Relaxed structures: BaSe2S

In BaSe2S, one Ba atom in 8 was replaced by K, Ca or Rb. All runs used one cell of 32 atoms, in which the atoms and the lattice relaxed.

BaSe2S (P-421m), relaxed in r2SCAN (VASP):
{"group": "P-42_1m", "cell": {"a": 7.198, "c": 4.347}, "sites": [["Ba", "2a", 0, 0, 0], ["S", "2c", 0, 0.5, 0.7998], ["Se", "4e", 0.186, 0.314, 0.5251]]}

K substituting for Ba in BaSe2S (P-421m), 1 in 8, relaxed in r2SCAN (VASP):
{"group": "I-4", "cell": {"a": 10.197, "c": 17.377}, "sites": [["Ba", "2b", 0, 0, 0.5], ["Ba", "2c", 0, 0.5, 0.25], ["Ba", "2d", 0, 0.5, 0.75], ["Ba", "4e", 0, 0, 0.2456], ["Ba", "4f", 0, 0.5, 0.0005], ["K", "2a", 0, 0, 0], ["S", "8g", 0.247, 0.2523, 0.2002], ["S", "8g", 0.2479, 0.2487, 0.4481], ["Se", "8g", 0.0625, 0.2468, 0.3799], ["Se", "8g", 0.0638, 0.2508, 0.1306], ["Se", "8g", 0.0669, 0.2494, 0.6323], ["Se", "8g", 0.0676, 0.2534, 0.8801]]}

K substituting for Ba in BaSe2S (P-421m), 1 in 8, relaxed in PBEsol (VASP):
{"group": "I-4", "cell": {"a": 9.99, "c": 16.981}, "sites": [["Ba", "2b", 0, 0, 0.5], ["Ba", "2c", 0, 0.5, 0.25], ["Ba", "2d", 0, 0.5, 0.75], ["Ba", "4e", 0, 0, 0.2461], ["Ba", "4f", 0, 0.5, 0.0005], ["K", "2a", 0, 0, 0], ["S", "8g", 0.2465, 0.2492, 0.4485], ["S", "8g", 0.2469, 0.2516, 0.2005], ["Se", "8g", 0.0572, 0.2469, 0.3777], ["Se", "8g", 0.0597, 0.2501, 0.1283], ["Se", "8g", 0.0625, 0.2498, 0.6302], ["Se", "8g", 0.0649, 0.2528, 0.8779]]}

Ca substituting for Ba in BaSe2S (P-421m), 1 in 8, relaxed in r2SCAN (VASP):
{"group": "I-4", "cell": {"a": 10.125, "c": 17.286}, "sites": [["Ba", "2b", 0, 0, 0.5], ["Ba", "2c", 0, 0.5, 0.25], ["Ba", "2d", 0, 0.5, 0.75], ["Ba", "4e", 0, 0, 0.2479], ["Ba", "4f", 0, 0.5, 0.0027], ["Ca", "2a", 0, 0, 0], ["S", "8g", 0.2388, 0.252, 0.455], ["S", "8g", 0.2435, 0.2488, 0.7002], ["Se", "8g", 0.0559, 0.2521, 0.632], ["Se", "8g", 0.0614, 0.2503, 0.3785], ["Se", "8g", 0.0651, 0.2327, 0.8947], ["Se", "8g", 0.0707, 0.2447, 0.1299]]}

Ca substituting for Ba in BaSe2S (P-421m), 1 in 8, relaxed in PBEsol (VASP):
{"group": "I-4", "cell": {"a": 9.929, "c": 16.831}, "sites": [["Ba", "2b", 0, 0, 0.5], ["Ba", "2c", 0, 0.5, 0.25], ["Ba", "2d", 0, 0.5, 0.75], ["Ba", "4e", 0, 0, 0.2474], ["Ba", "4f", 0, 0.5, 0.0025], ["Ca", "2a", 0, 0, 0], ["S", "8g", 0.2394, 0.2518, 0.4551], ["S", "8g", 0.2465, 0.2487, 0.6997], ["Se", "8g", 0.0538, 0.2514, 0.6297], ["Se", "8g", 0.0571, 0.2494, 0.3764], ["Se", "8g", 0.0613, 0.2359, 0.8909], ["Se", "8g", 0.0644, 0.2444, 0.1258]]}

Rb substituting for Ba in BaSe2S (P-421m), 1 in 8, relaxed in r2SCAN (VASP):
{"group": "I-4", "cell": {"a": 10.217, "c": 17.461}, "sites": [["Ba", "2b", 0, 0, 0.5], ["Ba", "2c", 0, 0.5, 0.25], ["Ba", "2d", 0, 0.5, 0.75], ["Ba", "4e", 0, 0, 0.246], ["Ba", "4f", 0, 0.5, 0.0004], ["Rb", "2a", 0, 0, 0], ["S", "8g", 0.2465, 0.2523, 0.2007], ["S", "8g", 0.2477, 0.7504, 0.553], ["Se", "8g", 0.0629, 0.2465, 0.3807], ["Se", "8g", 0.063, 0.2527, 0.1321], ["Se", "8g", 0.068, 0.2574, 0.8779], ["Se", "8g", 0.0685, 0.2492, 0.6325]]}

Rb substituting for Ba in BaSe2S (P-421m), 1 in 8, relaxed in PBEsol (VASP):
{"group": "I-4", "cell": {"a": 10.005, "c": 17.069}, "sites": [["Ba", "2b", 0, 0, 0.5], ["Ba", "2c", 0, 0.5, 0.25], ["Ba", "2d", 0, 0.5, 0.75], ["Ba", "4e", 0, 0, 0.2465], ["Ba", "4f", 0, 0.5, 0.0009], ["Rb", "2a", 0, 0, 0], ["S", "8g", 0.2466, 0.2515, 0.2012], ["S", "8g", 0.2474, 0.2483, 0.4473], ["Se", "8g", 0.0568, 0.2467, 0.3783], ["Se", "8g", 0.0589, 0.2519, 0.1301], ["Se", "8g", 0.064, 0.2505, 0.6304], ["Se", "8g", 0.0657, 0.2568, 0.8761]]}
